Relaxed structures: ScAlN2

The outermost plane of Sc on both faces of a (001) film of ScAlN2 was replaced by Ga, Y or In. The film has 8 atoms in its cell. They relaxed, at the in-plane lattice that an earlier step gave it.

A (001) film of ScAlN2, about 8 Å thick ({100} on the underlying cubic axes), relaxed in PBEsol:
8
Lattice="3.063 0 0 0 3.063 0 0 0 19.1345" pbc="T T F"
Sc 0 1.532 6.545
N 1.532 0 6.551
Al 1.532 0 8.569
N 0 1.532 8.628
N 1.532 0 10.506
Al 0 1.532 10.566
Sc 1.532 0 12.59
N 0 1.532 12.584

A (001) film of ScAlN2, about 8 Å thick ({100} on the underlying cubic axes), relaxed in r2SCAN:
8
Lattice="3.063 0 0 0 3.063 0 0 0 19.1345" pbc="T T F"
Sc 0 1.532 6.535
N 1.532 0 6.552
Al 1.532 0 8.573
N 0 1.532 8.629
N 1.532 0 10.505
Al 0 1.532 10.561
Sc 1.532 0 12.599
N 0 1.532 12.582

A (001) film of ScAlN2, about 8 Å thick ({100} on the underlying cubic axes), with Ga for the outermost Sc, relaxed in PBEsol:
8
Lattice="3.063 0 0 0 3.063 0 0 0 19.0451" pbc="T T F"
N 1.532 0 6.546
Ga 0 1.532 6.569
Al 1.532 0 8.532
N 0 1.532 8.565
N 1.532 0 10.48
Al 0 1.532 10.513
Ga 1.532 0 12.477
N 0 1.532 12.499

A (001) film of ScAlN2, about 8 Å thick ({100} on the underlying cubic axes), with Ga for the outermost Sc, relaxed in r2SCAN:
8
Lattice="3.063 0 0 0 3.063 0 0 0 19.0451" pbc="T T F"
N 1.532 0 6.557
Ga 0 1.532 6.578
Al 1.532 0 8.538
N 0 1.532 8.568
N 1.532 0 10.477
Al 0 1.532 10.507
Ga 1.532 0 12.467
N 0 1.532 12.488

A (001) film of ScAlN2, about 8 Å thick ({100} on the underlying cubic axes), with Y for the outermost Sc, relaxed in PBEsol:
8
Lattice="3.063 0 0 0 3.063 0 0 0 19.0451" pbc="T T F"
Y 0 1.532 6.265
N 1.532 0 6.537
Al 1.532 0 8.539
N 0 1.532 8.562
N 1.532 0 10.483
Al 0 1.532 10.506
N 0 1.532 12.508
Y 1.532 0 12.78

A (001) film of ScAlN2, about 8 Å thick ({100} on the underlying cubic axes), with Y for the outermost Sc, relaxed in r2SCAN:
8
Lattice="3.063 0 0 0 3.063 0 0 0 19.0451" pbc="T T F"
Y 0 1.532 6.251
N 1.532 0 6.538
Al 1.532 0 8.543
N 0 1.532 8.565
N 1.532 0 10.48
Al 0 1.532 10.502
N 0 1.532 12.507
Y 1.532 0 12.794

A (001) film of ScAlN2, about 8 Å thick ({100} on the underlying cubic axes), with In for the outermost Sc, relaxed in PBEsol:
8
Lattice="3.063 0 0 0 3.063 0 0 0 19.0451" pbc="T T F"
In 0 1.532 6.325
N 1.532 0 6.434
Al 1.532 0 8.534
N 0 1.532 8.563
N 1.532 0 10.482
Al 0 1.532 10.511
N 0 1.532 12.611
In 1.532 0 12.72

A (001) film of ScAlN2, about 8 Å thick ({100} on the underlying cubic axes), with In for the outermost Sc, relaxed in r2SCAN:
8
Lattice="3.063 0 0 0 3.063 0 0 0 19.0451" pbc="T T F"
In 0 1.532 6.326
N 1.532 0 6.436
Al 1.532 0 8.54
N 0 1.532 8.566
N 1.532 0 10.479
Al 0 1.532 10.505
N 0 1.532 12.609
In 1.532 0 12.719
